Relaxed structures: Al4BP5

In Al4BP5, every P atom was replaced by As or Sb. Each began in the structure of Al4BP5, and the atoms and the lattice relaxed within its symmetry.

Al4BP5 (R3m), relaxed in LDA (CP2K):
{"group": "R3m", "cell": {"a": 3.71, "c": 46.011}, "sites": [["Al", "3a", 0, 0, 0.2039], ["Al", "3a", 0, 0, 0.3985], ["Al", "3a", 0, 0, 0.8012], ["Al", "3a", 0, 0, 0.9958], ["B", "3a", 0, 0, 0.5984], ["P", "3a", 0, 0, 0.1531], ["P", "3a", 0, 0, 0.3477], ["P", "3a", 0, 0, 0.556], ["P", "3a", 0, 0, 0.7504], ["P", "3a", 0, 0, 0.9448]]}

Al4BAs5 (R3m), relaxed in LDA (CP2K):
{"group": "R3m", "cell": {"a": 3.861, "c": 47.735}, "sites": [["Al", "3a", 0, 0, 0.0038], ["Al", "3a", 0, 0, 0.1988], ["Al", "3a", 0, 0, 0.6013], ["Al", "3a", 0, 0, 0.7963], ["As", "3a", 0, 0, 0.0549], ["As", "3a", 0, 0, 0.2496], ["As", "3a", 0, 0, 0.4446], ["As", "3a", 0, 0, 0.6521], ["As", "3a", 0, 0, 0.8471], ["B", "3a", 0, 0, 0.4015]]}

Al4BSb5 (R3m), relaxed in LDA (CP2K):
{"group": "R3m", "cell": {"a": 4.188, "c": 51.794}, "sites": [["Al", "3a", 0, 0, 0.2036], ["Al", "3a", 0, 0, 0.3987], ["Al", "3a", 0, 0, 0.8011], ["Al", "3a", 0, 0, 0.9962], ["B", "3a", 0, 0, 0.5989], ["Sb", "3a", 0, 0, 0.1528], ["Sb", "3a", 0, 0, 0.3479], ["Sb", "3a", 0, 0, 0.5552], ["Sb", "3a", 0, 0, 0.7503], ["Sb", "3a", 0, 0, 0.9452]]}

Al4BAs5 (R3m), held on the lattice of Al4BP5, relaxed in r2SCAN (our DFT code):
{"group": "R3m", "cell": {"a": 3.752, "c": 46.404}, "sites": [["Al", "3a", 0, 0, 0.0039], ["Al", "3a", 0, 0, 0.199], ["Al", "3a", 0, 0, 0.6015], ["Al", "3a", 0, 0, 0.7966], ["As", "3a", 0, 0, 0.0549], ["As", "3a", 0, 0, 0.2496], ["As", "3a", 0, 0, 0.4445], ["As", "3a", 0, 0, 0.652], ["As", "3a", 0, 0, 0.8471], ["B", "3a", 0, 0, 0.4009]]}

Al4BAs5 (R3m), held on the lattice of Al4BP5, relaxed in PBEsol (our DFT code):
{"group": "R3m", "cell": {"a": 3.737, "c": 46.409}, "sites": [["Al", "3a", 0, 0, 0.0042], ["Al", "3a", 0, 0, 0.1991], ["Al", "3a", 0, 0, 0.6016], ["Al", "3a", 0, 0, 0.7965], ["As", "3a", 0, 0, 0.0551], ["As", "3a", 0, 0, 0.2495], ["As", "3a", 0, 0, 0.4442], ["As", "3a", 0, 0, 0.6521], ["As", "3a", 0, 0, 0.8469], ["B", "3a", 0, 0, 0.4007]]}

Al4BAs5 (R3m), held on the lattice of Al4BP5, relaxed in LDA (CP2K):
{"group": "R3m", "cell": {"a": 3.71, "c": 46.011}, "sites": [["Al", "3a", 0, 0, 0.0041], ["Al", "3a", 0, 0, 0.199], ["Al", "3a", 0, 0, 0.6016], ["Al", "3a", 0, 0, 0.7965], ["As", "3a", 0, 0, 0.0551], ["As", "3a", 0, 0, 0.2496], ["As", "3a", 0, 0, 0.4443], ["As", "3a", 0, 0, 0.6521], ["As", "3a", 0, 0, 0.847], ["B", "3a", 0, 0, 0.4007]]}
